Relaxed structures: TlCdInI2Br4

In TlCdInI2Br4, every Cd atom was replaced by Mg or Zn. Each began in the structure of TlCdInI2Br4, and the atoms and the lattice relaxed within its symmetry.

TlCdInI2Br4 (C2), relaxed in r2SCAN (our DFT code):
{"group": "C2", "cell": {"a": 7.352, "b": 12.308, "c": 7.433, "beta": 94.02}, "sites": [["Br", "4c", 0.1498, 0.4914, 0.7066], ["Br", "4c", 0.193, 0.18, 0.7019], ["Cd", "2b", 0, 0.6646, 0.5], ["I", "4c", 0.2063, 0.8169, 0.7457], ["In", "2b", 0, 0.3291, 0.5], ["Tl", "2a", 0, 0.0298, 0]]}

TlCdInI2Br4 (C2), relaxed in LDA (GPAW):
{"group": "C2", "cell": {"a": 7.196, "b": 11.996, "c": 6.993, "beta": 93.73}, "sites": [["Br", "4c", 0.1466, 0.4933, 0.7191], ["Br", "4c", 0.1945, 0.1794, 0.7115], ["Cd", "2b", 0, 0.6663, 0.5], ["I", "4c", 0.2048, 0.8168, 0.7587], ["In", "2b", 0, 0.3297, 0.5], ["Tl", "2a", 0, 0.0249, 0]]}

TlCdInI2Br4 (C2), relaxed in TM (VASP):
{"group": "C2", "cell": {"a": 7.319, "b": 12.062, "c": 7.354, "beta": 95.04}, "sites": [["Br", "4c", 0.155, 0.4909, 0.7084], ["Br", "4c", 0.1976, 0.1763, 0.7028], ["Cd", "2b", 0, 0.6683, 0.5], ["I", "4c", 0.2131, 0.8175, 0.7524], ["In", "2b", 0, 0.3275, 0.5], ["Tl", "2a", 0, 0.0347, 0]]}

TlCdInI2Br4 (C2), relaxed in r2SCAN+D3(BJ)-ATM (our DFT code):
{"group": "C2", "cell": {"a": 7.334, "b": 12.237, "c": 7.308, "beta": 94.09}, "sites": [["Br", "4c", 0.1488, 0.4915, 0.7109], ["Br", "4c", 0.194, 0.1795, 0.7043], ["Cd", "2b", 0, 0.6654, 0.5], ["I", "4c", 0.207, 0.8171, 0.7507], ["In", "2b", 0, 0.3291, 0.5], ["Tl", "2a", 0, 0.0293, 0]]}

TlCdInI2Br4 (C2), relaxed in rev-vdW-DF2 (CP2K):
{"group": "C2", "cell": {"a": 7.451, "b": 12.395, "c": 7.228, "beta": 93.98}, "sites": [["Br", "4c", 0.1421, 0.4928, 0.7189], ["Br", "4c", 0.1958, 0.1809, 0.7093], ["Cd", "2b", 0, 0.6669, 0.5], ["I", "4c", 0.2087, 0.8149, 0.7586], ["In", "2b", 0, 0.3296, 0.5], ["Tl", "2a", 0, 0.0262, 0]]}

TlMgInI2Br4 (C2), relaxed in PBEsol (our DFT code):
{"group": "C2", "cell": {"a": 7.113, "b": 12.159, "c": 7.281, "beta": 92.55}, "sites": [["Br", "4c", 0.1467, 0.4972, 0.7075], ["Br", "4c", 0.2004, 0.1806, 0.7028], ["I", "4c", 0.1962, 0.8147, 0.7464], ["In", "2b", 0, 0.3307, 0.5], ["Mg", "2b", 0, 0.6578, 0.5], ["Tl", "2a", 0, 0.0264, 0]]}

TlMgInI2Br4 (C2), relaxed in LDA (GPAW):
{"group": "C2", "cell": {"a": 7.041, "b": 11.961, "c": 7.009, "beta": 92.79}, "sites": [["Br", "4c", 0.1453, 0.4975, 0.7152], ["Br", "4c", 0.2027, 0.1802, 0.7075], ["I", "4c", 0.1978, 0.8144, 0.7565], ["In", "2b", 0, 0.3306, 0.5], ["Mg", "2b", 0, 0.6589, 0.5], ["Tl", "2a", 0, 0.0263, 0]]}

TlMgInI2Br4 (C2), relaxed in TM (VASP):
{"group": "C2", "cell": {"a": 7.13, "b": 12.026, "c": 7.371, "beta": 93.93}, "sites": [["Br", "4c", 0.1527, 0.4959, 0.7045], ["Br", "4c", 0.2067, 0.177, 0.6985], ["I", "4c", 0.2033, 0.8157, 0.7472], ["In", "2b", 0, 0.328, 0.5], ["Mg", "2b", 0, 0.6585, 0.5], ["Tl", "2a", 0, 0.0363, 0]]}

TlMgInI2Br4 (C2), relaxed in HSE06 (VASP):
{"group": "C2", "cell": {"a": 7.17, "b": 12.306, "c": 7.582, "beta": 92.5}, "sites": [["Br", "4c", 0.1459, 0.4966, 0.6982], ["Br", "4c", 0.2006, 0.1813, 0.6946], ["I", "4c", 0.1976, 0.8143, 0.7352], ["In", "2b", 0, 0.3305, 0.5], ["Mg", "2b", 0, 0.6561, 0.5], ["Tl", "2a", 0, 0.029, 0]]}

TlZnInI2Br4 (C2), relaxed in PBEsol (our DFT code):
{"group": "C2", "cell": {"a": 7.058, "b": 11.944, "c": 7.298, "beta": 93.21}, "sites": [["Br", "4c", 0.1436, 0.5005, 0.7059], ["Br", "4c", 0.2048, 0.1768, 0.6994], ["I", "4c", 0.1902, 0.8132, 0.7398], ["In", "2b", 0, 0.3296, 0.5], ["Tl", "2a", 0, 0.0283, 0], ["Zn", "2b", 0, 0.6612, 0.5]]}

TlZnInI2Br4 (C2), relaxed in LDA (GPAW):
{"group": "C2", "cell": {"a": 6.985, "b": 11.753, "c": 7.024, "beta": 93.43}, "sites": [["Br", "4c", 0.1428, 0.5006, 0.7134], ["Br", "4c", 0.2082, 0.1759, 0.7028], ["I", "4c", 0.1919, 0.8133, 0.7501], ["In", "2b", 0, 0.3295, 0.5], ["Tl", "2a", 0, 0.0288, 0], ["Zn", "2b", 0, 0.6623, 0.5]]}

TlZnInI2Br4 (C2), relaxed in r2SCAN+D3(BJ)-ATM (our DFT code):
{"group": "C2", "cell": {"a": 7.105, "b": 11.988, "c": 7.336, "beta": 93.69}, "sites": [["Br", "4c", 0.1451, 0.4987, 0.7057], ["Br", "4c", 0.207, 0.1761, 0.6964], ["I", "4c", 0.1947, 0.8135, 0.7428], ["In", "2b", 0, 0.3291, 0.5], ["Tl", "2a", 0, 0.0331, 0], ["Zn", "2b", 0, 0.6612, 0.5]]}

TlZnInI2Br4 (C2), relaxed in HSE06 (VASP):
{"group": "C2", "cell": {"a": 7.14, "b": 12.122, "c": 7.592, "beta": 93.2}, "sites": [["Br", "4c", 0.1431, 0.4989, 0.6977], ["Br", "4c", 0.2025, 0.1786, 0.6934], ["I", "4c", 0.1926, 0.8129, 0.7297], ["In", "2b", 0, 0.3294, 0.5], ["Tl", "2a", 0, 0.0301, 0], ["Zn", "2b", 0, 0.6597, 0.5]]}

TlZnInI2Br4 (C2), relaxed in rev-vdW-DF2 (CP2K):
{"group": "C2", "cell": {"a": 7.225, "b": 12.15, "c": 7.253, "beta": 93.59}, "sites": [["Br", "4c", 0.1388, 0.4996, 0.7135], ["Br", "4c", 0.2081, 0.1773, 0.7009], ["I", "4c", 0.1956, 0.8118, 0.7499], ["In", "2b", 0, 0.3298, 0.5], ["Tl", "2a", 0, 0.0304, 0], ["Zn", "2b", 0, 0.6626, 0.5]]}

TlMgInI2Br4 (C2), held on the lattice of TlCdInI2Br4, relaxed in r2SCAN (our DFT code):
{"group": "C2", "cell": {"a": 7.352, "b": 12.31, "c": 7.433, "beta": 94.04}, "sites": [["Br", "4c", 0.1459, 0.4959, 0.7035], ["Br", "4c", 0.2061, 0.1804, 0.6972], ["I", "4c", 0.2061, 0.8143, 0.7417], ["In", "2b", 0, 0.3286, 0.5], ["Mg", "2b", 0, 0.6575, 0.5], ["Tl", "2a", 0, 0.0328, 0]]}

TlMgInI2Br4 (C2), held on the lattice of TlCdInI2Br4, relaxed in PBEsol (our DFT code):
{"group": "C2", "cell": {"a": 7.274, "b": 12.212, "c": 7.254, "beta": 93.5}, "sites": [["Br", "4c", 0.1437, 0.497, 0.7089], ["Br", "4c", 0.2038, 0.1811, 0.7028], ["I", "4c", 0.202, 0.8145, 0.7449], ["In", "2b", 0, 0.3295, 0.5], ["Mg", "2b", 0, 0.6586, 0.5], ["Tl", "2a", 0, 0.0268, 0]]}

TlMgInI2Br4 (C2), held on the lattice of TlCdInI2Br4, relaxed in LDA (GPAW):
{"group": "C2", "cell": {"a": 7.195, "b": 11.996, "c": 6.992, "beta": 93.71}, "sites": [["Br", "4c", 0.1427, 0.4973, 0.7166], ["Br", "4c", 0.2058, 0.1801, 0.7071], ["I", "4c", 0.2029, 0.8148, 0.7544], ["In", "2b", 0, 0.3293, 0.5], ["Mg", "2b", 0, 0.6597, 0.5], ["Tl", "2a", 0, 0.0265, 0]]}

TlMgInI2Br4 (C2), held on the lattice of TlCdInI2Br4, relaxed in TM (VASP):
{"group": "C2", "cell": {"a": 7.321, "b": 12.064, "c": 7.352, "beta": 95.04}, "sites": [["Br", "4c", 0.1494, 0.4955, 0.7064], ["Br", "4c", 0.2112, 0.1772, 0.6984], ["I", "4c", 0.2104, 0.8148, 0.7456], ["In", "2b", 0, 0.3267, 0.5], ["Mg", "2b", 0, 0.6591, 0.5], ["Tl", "2a", 0, 0.039, 0]]}

TlMgInI2Br4 (C2), held on the lattice of TlCdInI2Br4, relaxed in HSE06 (VASP):
{"group": "C2", "cell": {"a": 7.376, "b": 12.396, "c": 7.545, "beta": 93.65}, "sites": [["Br", "4c", 0.1424, 0.4963, 0.6995], ["Br", "4c", 0.2051, 0.1824, 0.6951], ["I", "4c", 0.2053, 0.8132, 0.7336], ["In", "2b", 0, 0.3289, 0.5], ["Mg", "2b", 0, 0.6567, 0.5], ["Tl", "2a", 0, 0.0306, 0]]}
